Relaxed structures: CuNb2S5O

A uniaxial stress strained CuNb2S5O along [010]. Positive strain is tensile. Indices refer to the conventional cell of the ordered crystal (P1). The atoms and the rest of the lattice relaxed, so that the only stress is the imposed one.

CuNb2S5O (P1), relaxed in r2SCAN+rVV10:
9
Lattice="-1.7468 0.1049 -4.5501 -5.9862 -0.015 0.017 -3.082 6.832 0.5841" pbc="T T T"
S -2.722 2.194 -4.254
Nb -4.876 2.749 -3.362
S -5.903 0.733 -3.315
O -6.343 3.982 -2.644
S -4.117 2.801 -1.144
Nb -6.107 4.208 -0.821
S -5.034 6.155 -0.537
Cu -0.028 0.031 -0.008
S -8.129 4.835 0.29

CuNb2S5O (P1), relaxed in HSE12s:
9
Lattice="-1.8183 0.1853 -4.64 -6.0517 0.0349 -0.0501 -3.1669 6.9021 0.4601" pbc="T T T"
S -2.845 2.34 -4.403
S -6.04 0.904 -3.513
Nb -4.994 2.878 -3.498
O -6.4 4.095 -2.769
S -4.246 2.878 -1.267
Nb -6.213 4.287 -0.959
S -5.124 6.18 -0.61
Cu -0.026 0.034 -0.022
S -8.259 4.894 0.121

CuNb2S5O (P1), +1.5% uniaxial strain along [010], relaxed in r2SCAN (doubtful: two programs disagree under PBEsol):
9
Lattice="-1.8286 0.1654 -4.5907 -6.1275 0.0352 -0.0343 -3.208 6.8838 0.4924" pbc="T T T"
S -2.861 2.274 -4.331
Nb -5.035 2.856 -3.468
S -6.129 0.872 -3.434
O -6.484 4.081 -2.729
S -4.293 2.86 -1.228
Nb -6.291 4.268 -0.901
S -5.173 6.176 -0.556
Cu -0.024 0.032 -0.01
S -8.366 4.918 0.126

CuNb2S5O (P1), +1.5% uniaxial strain along [010], relaxed in PBEsol (doubtful: two programs disagree under PBEsol):
9
Lattice="-1.7913 0.1324 -4.5397 -6.0495 0.0208 -0.0155 -3.1534 6.7833 0.5371" pbc="T T T"
S -2.796 2.211 -4.245
S -6.04 0.79 -3.371
Nb -4.965 2.79 -3.398
O -6.409 4.012 -2.676
S -4.211 2.779 -1.171
Nb -6.186 4.187 -0.849
S -5.089 6.11 -0.51
Cu -0.026 0.034 -0.013
S -8.254 4.832 0.161

CuNb2S5O (P1), +1.5% uniaxial strain along [010], relaxed in r2SCAN+rVV10:
9
Lattice="-1.7851 0.1053 -4.5364 -6.0754 0.0049 0.0027 -3.1506 6.8057 0.5814" pbc="T T T"
S -2.784 2.186 -4.216
Nb -4.963 2.749 -3.368
S -6.017 0.744 -3.313
O -6.424 3.982 -2.648
S -4.215 2.793 -1.143
Nb -6.214 4.201 -0.822
S -5.127 6.133 -0.51
Cu -0.025 0.033 -0.002
S -8.276 4.842 0.215

CuNb2S5O (P1), +1.5% uniaxial strain along [010], relaxed in HSE06:
9
Lattice="-1.8551 0.2026 -4.6496 -6.1358 0.0501 -0.0666 -3.2261 6.8894 0.432" pbc="T T T"
S -2.906 2.347 -4.42
S -6.159 0.937 -3.546
Nb -5.071 2.899 -3.529
O -6.482 4.123 -2.801
S -4.336 2.872 -1.294
Nb -6.309 4.288 -0.98
S -5.192 6.164 -0.599
Cu -6.159 0.085 -0.087
S -8.389 4.903 0.051

CuNb2S5O (P1), +1.5% uniaxial strain along [010], relaxed in HSE12s:
9
Lattice="-1.8597 0.1952 -4.632 -6.1429 0.056 -0.0695 -3.2364 6.8846 0.4419" pbc="T T T"
S -2.914 2.345 -4.389
S -6.159 0.931 -3.526
Nb -5.085 2.891 -3.514
O -6.482 4.111 -2.788
S -4.35 2.876 -1.28
Nb -6.322 4.288 -0.973
S -5.216 6.162 -0.589
Cu -6.165 0.091 -0.09
S -8.406 4.904 0.04

CuNb2S5O (P1), +3% uniaxial strain along [010], relaxed in r2SCAN (doubtful: two programs disagree under PBEsol):
9
Lattice="-1.87 0.1715 -4.5811 -6.218 0.0574 -0.0535 -3.2782 6.8605 0.4802" pbc="T T T"
S -2.927 2.274 -4.306
Nb -5.126 2.863 -3.481
S -6.248 0.892 -3.443
O -6.565 4.09 -2.745
S -4.395 2.857 -1.236
Nb -6.402 4.266 -0.912
S -5.267 6.154 -0.532
Cu -0.02 0.033 -0.007
S -8.514 4.928 0.044

CuNb2S5O (P1), +3% uniaxial strain along [010], relaxed in PBEsol (doubtful: two programs disagree under PBEsol):
9
Lattice="-1.8325 0.142 -4.5279 -6.1389 0.0428 -0.0346 -3.2229 6.7656 0.5195" pbc="T T T"
S -2.863 2.214 -4.223
S -6.16 0.816 -3.379
Nb -5.054 2.801 -3.414
O -6.491 4.025 -2.693
S -4.313 2.783 -1.18
Nb -6.297 4.19 -0.862
S -5.178 6.093 -0.496
Cu -0.024 0.035 -0.01
S -8.398 4.845 0.085

CuNb2S5O (P1), +3% uniaxial strain along [010], relaxed in r2SCAN+rVV10:
9
Lattice="-1.8262 0.1073 -4.5272 -6.165 0.0285 -0.0154 -3.2227 6.7764 0.5763" pbc="T T T"
S -2.848 2.178 -4.182
Nb -5.053 2.752 -3.378
S -6.135 0.759 -3.317
O -6.505 3.984 -2.659
S -4.318 2.787 -1.147
Nb -6.326 4.194 -0.829
S -5.223 6.109 -0.486
Cu -0.021 0.034 0.002
S -8.427 4.851 0.13

CuNb2S5O (P1), +3% uniaxial strain along [010], relaxed in HSE06:
9
Lattice="-1.8976 0.2129 -4.6426 -6.2267 0.0731 -0.0883 -3.2966 6.8717 0.4129" pbc="T T T"
S -2.976 2.352 -4.406
S -6.28 0.965 -3.562
Nb -5.163 2.913 -3.546
O -6.565 4.141 -2.822
S -4.442 2.872 -1.309
Nb -6.42 4.291 -0.997
S -5.285 6.146 -0.58
Cu -6.246 0.109 -0.107
S -8.535 4.915 -0.031

CuNb2S5O (P1), +3% uniaxial strain along [010], relaxed in HSE12s:
9
Lattice="-1.9027 0.2053 -4.6248 -6.2339 0.08 -0.0915 -3.3079 6.8673 0.4234" pbc="T T T"
S -2.984 2.349 -4.373
S -6.279 0.958 -3.542
Nb -5.177 2.907 -3.532
O -6.566 4.129 -2.809
S -4.456 2.877 -1.294
Nb -6.435 4.292 -0.99
S -5.311 6.145 -0.569
Cu -6.251 0.116 -0.111
S -8.553 4.917 -0.043

CuNb2S5O (P1), +4.5% uniaxial strain along [010], relaxed in r2SCAN (doubtful: two programs disagree under PBEsol):
9
Lattice="-1.9133 0.1789 -4.5752 -6.3088 0.0822 -0.0757 -3.3504 6.8344 0.4658" pbc="T T T"
S -2.994 2.275 -4.285
S -6.371 0.914 -3.455
Nb -5.219 2.872 -3.498
O -6.646 4.103 -2.767
S -4.502 2.852 -1.249
Nb -6.517 4.265 -0.929
S -5.363 6.13 -0.509
Cu -6.324 0.117 -0.08
S -8.663 4.937 -0.043

CuNb2S5O (P1), +4.5% uniaxial strain along [010], relaxed in PBEsol (doubtful: two programs disagree under PBEsol):
9
Lattice="-1.8751 0.1511 -4.5201 -6.2284 0.0683 -0.0559 -3.2956 6.7436 0.5032" pbc="T T T"
S -2.931 2.216 -4.202
S -6.281 0.842 -3.391
Nb -5.144 2.812 -3.43
O -6.573 4.038 -2.714
S -4.419 2.786 -1.189
Nb -6.412 4.193 -0.88
S -5.272 6.073 -0.479
Cu -6.248 0.103 -0.064
S -8.545 4.859 0.002

CuNb2S5O (P1), +4.5% uniaxial strain along [010], relaxed in r2SCAN+rVV10:
9
Lattice="-1.8681 0.1099 -4.5206 -6.2547 0.0532 -0.0352 -3.2956 6.7419 0.5699" pbc="T T T"
Cu -1.883 0.145 -4.514
S -2.91 2.17 -4.147
Nb -5.143 2.753 -3.391
S -6.25 0.772 -3.325
O -6.585 3.986 -2.675
S -4.423 2.78 -1.151
Nb -6.443 4.186 -0.841
S -5.325 6.082 -0.459
S -8.58 4.858 0.04

CuNb2S5O (P1), +4.5% uniaxial strain along [010], relaxed in HSE06:
9
Lattice="-1.9483 0.2282 -4.6575 -6.318 0.1032 -0.1218 -3.3734 6.8457 0.3849" pbc="T T T"
S -3.053 2.363 -4.417
S -6.413 1.001 -3.606
Nb -5.263 2.933 -3.582
O -6.65 4.166 -2.868
S -4.558 2.867 -1.346
Nb -6.538 4.295 -1.037
S -5.383 6.121 -0.57
Cu -6.332 0.141 -0.14
S -8.687 4.925 -0.134

CuNb2S5O (P1), +4.5% uniaxial strain along [010], relaxed in HSE12s:
9
Lattice="-1.9494 0.2184 -4.6249 -6.3252 0.1077 -0.1193 -3.3824 6.8478 0.3994" pbc="T T T"
S -3.058 2.357 -4.367
S -6.405 0.992 -3.569
Nb -5.272 2.926 -3.558
O -6.65 4.152 -2.841
S -4.567 2.878 -1.318
Nb -6.552 4.297 -1.018
S -5.41 6.125 -0.553
Cu -6.338 0.145 -0.138
S -8.703 4.932 -0.137

CuNb2S5O (P1), +4.5% uniaxial strain along [010], other dimensions held, relaxed in r2SCAN (doubtful: two programs disagree under PBEsol):
9
Lattice="-1.8691 0.162 -4.6033 -6.309 0.0158 -0.0189 -3.2802 6.9062 0.5003" pbc="T T T"
S -2.952 2.285 -4.35
S -6.316 0.904 -3.454
Nb -5.159 2.863 -3.472
O -6.591 4.092 -2.723
S -4.449 2.856 -1.213
Nb -6.461 4.264 -0.885
S -5.298 6.134 -0.479
Cu -6.326 0.049 -0.034
S -8.59 4.903 0.104

CuNb2S5O (P1), +4.5% uniaxial strain along [010], other dimensions held, relaxed in PBEsol (doubtful: two programs disagree under PBEsol):
9
Lattice="-1.8307 0.1263 -4.5523 -6.2289 0.0013 0.0011 -3.2247 6.8036 0.5494" pbc="T T T"
S -2.89 2.219 -4.269
S -6.235 0.824 -3.391
Nb -5.086 2.794 -3.4
O -6.513 4.021 -2.666
S -4.367 2.776 -1.152
Nb -6.355 4.184 -0.83
S -5.198 6.061 -0.432
Cu -6.25 0.035 -0.018
S -8.472 4.813 0.152

CuNb2S5O (P1), +4.5% uniaxial strain along [010], other dimensions held, relaxed in r2SCAN+rVV10:
9
Lattice="-1.8254 0.1029 -4.5495 -6.2556 -0.0153 0.0186 -3.2218 6.8297 0.5877" pbc="T T T"
S -2.874 2.195 -4.238
Nb -5.083 2.758 -3.373
S -6.205 0.779 -3.326
O -6.532 3.99 -2.642
S -4.369 2.794 -1.128
Nb -6.385 4.197 -0.807
S -5.247 6.092 -0.446
Cu -6.272 0.019 0.011
S -8.499 4.83 0.196

CuNb2S5O (P1), +4.5% uniaxial strain along [010], other dimensions held, relaxed in HSE06:
9
Lattice="-1.8961 0.1963 -4.661 -6.3175 0.0339 -0.0521 -3.3016 6.9116 0.4448" pbc="T T T"
S -3 2.357 -4.435
S -6.343 0.972 -3.567
Nb -5.195 2.909 -3.528
O -6.591 4.138 -2.793
S -4.498 2.864 -1.28
Nb -6.481 4.284 -0.962
S -5.322 6.119 -0.513
Cu -6.334 0.069 -0.078
S -8.614 4.887 0.031

CuNb2S5O (P1), +4.5% uniaxial strain along [010], other dimensions held, relaxed in HSE12s:
9
Lattice="-1.9 0.1886 -4.6459 -6.3248 0.0377 -0.0544 -3.3094 6.9026 0.4547" pbc="T T T"
S -3.006 2.354 -4.405
S -6.337 0.963 -3.546
Nb -5.205 2.9 -3.515
O -6.59 4.122 -2.782
S -4.51 2.866 -1.264
Nb -6.495 4.279 -0.957
S -5.349 6.112 -0.504
Cu -6.34 0.074 -0.082
S -8.63 4.882 0.018
